Relaxed structures: ReSSe

In ReSSe, every Re atom was replaced by Zr, Mo or Ta. Each began in the structure of ReSSe, and the atoms and the lattice relaxed within its symmetry.

ReSSe (R3m), unstable to distortion according to a learned potential, relaxed in rev-vdW-DF2 (VASP):
{"group": "R3m", "cell": {"a": 3.154, "c": 19.529}, "sites": [["Re", "3a", 0, 0, 0.0052], ["S", "3a", 0, 0, 0.4167], ["Se", "3a", 0, 0, 0.2441]]}

ReSSe (R3m), unstable to distortion according to a learned potential, relaxed in r2SCAN+rVV10 (VASP) (doubtful: it relaxed to a cell whose proportions differ from the given one's by over 8%):
{"group": "R3m", "cell": {"a": 3.356, "c": 18.104}, "sites": [["Re", "3a", 0, 0, 0.9964], ["S", "3a", 0, 0, 0.5861], ["Se", "3a", 0, 0, 0.7514]]}

ReSSe (R3m), unstable to distortion according to a learned potential, relaxed in optB88-vdW (CP2K):
{"group": "R3m", "cell": {"a": 3.23, "c": 19.369}, "sites": [["Re", "3a", 0, 0, 0.0051], ["S", "3a", 0, 0, 0.4155], ["Se", "3a", 0, 0, 0.2454]]}

ZrSSe (R3m), relaxed in rev-vdW-DF2 (VASP):
{"group": "R3m", "cell": {"a": 3.617, "c": 18.878}, "sites": [["S", "3a", 0, 0, 0.4174], ["Se", "3a", 0, 0, 0.2446], ["Zr", "3a", 0, 0, 0.004]]}

ZrSSe (R3m), relaxed in optB88-vdW (CP2K):
{"group": "R3m", "cell": {"a": 3.646, "c": 19.075}, "sites": [["S", "3a", 0, 0, 0.5831], ["Se", "3a", 0, 0, 0.7549], ["Zr", "3a", 0, 0, 0.996]]}

MoSSe (R3m), relaxed in rev-vdW-DF2 (VASP):
{"group": "R3m", "cell": {"a": 3.238, "c": 18.906}, "sites": [["Mo", "3a", 0, 0, 0.997], ["S", "3a", 0, 0, 0.5827], ["Se", "3a", 0, 0, 0.7543]]}

MoSSe (R3m), relaxed in optB88-vdW (CP2K):
{"group": "R3m", "cell": {"a": 3.283, "c": 19.217}, "sites": [["Mo", "3a", 0, 0, 0.9971], ["S", "3a", 0, 0, 0.5836], ["Se", "3a", 0, 0, 0.7533]]}

TaSSe (R3m), relaxed in rev-vdW-DF2 (VASP):
{"group": "R3m", "cell": {"a": 3.382, "c": 18.788}, "sites": [["S", "3a", 0, 0, 0.4177], ["Se", "3a", 0, 0, 0.2447], ["Ta", "3a", 0, 0, 0.0035]]}

TaSSe (R3m), held on the lattice of ReSSe, relaxed in rev-vdW-DF2 (VASP):
{"group": "R3m", "cell": {"a": 3.154, "c": 19.529}, "sites": [["S", "3a", 0, 0, 0.4192], ["Se", "3a", 0, 0, 0.2436], ["Ta", "3a", 0, 0, 0.0032]]}

TaSSe (R3m), held on the lattice of ReSSe, relaxed in r2SCAN+rVV10 (VASP) (doubtful: it relaxed to a cell whose proportions differ from the given one's by over 8%):
{"group": "R3m", "cell": {"a": 3.356, "c": 18.098}, "sites": [["S", "3a", 0, 0, 0.5798], ["Se", "3a", 0, 0, 0.7576], ["Ta", "3a", 0, 0, 0.9966]]}

TaSSe (R3m), held on the lattice of ReSSe, relaxed in optB88-vdW (CP2K):
{"group": "R3m", "cell": {"a": 3.231, "c": 19.361}, "sites": [["S", "3a", 0, 0, 0.4182], ["Se", "3a", 0, 0, 0.2444], ["Ta", "3a", 0, 0, 0.0034]]}
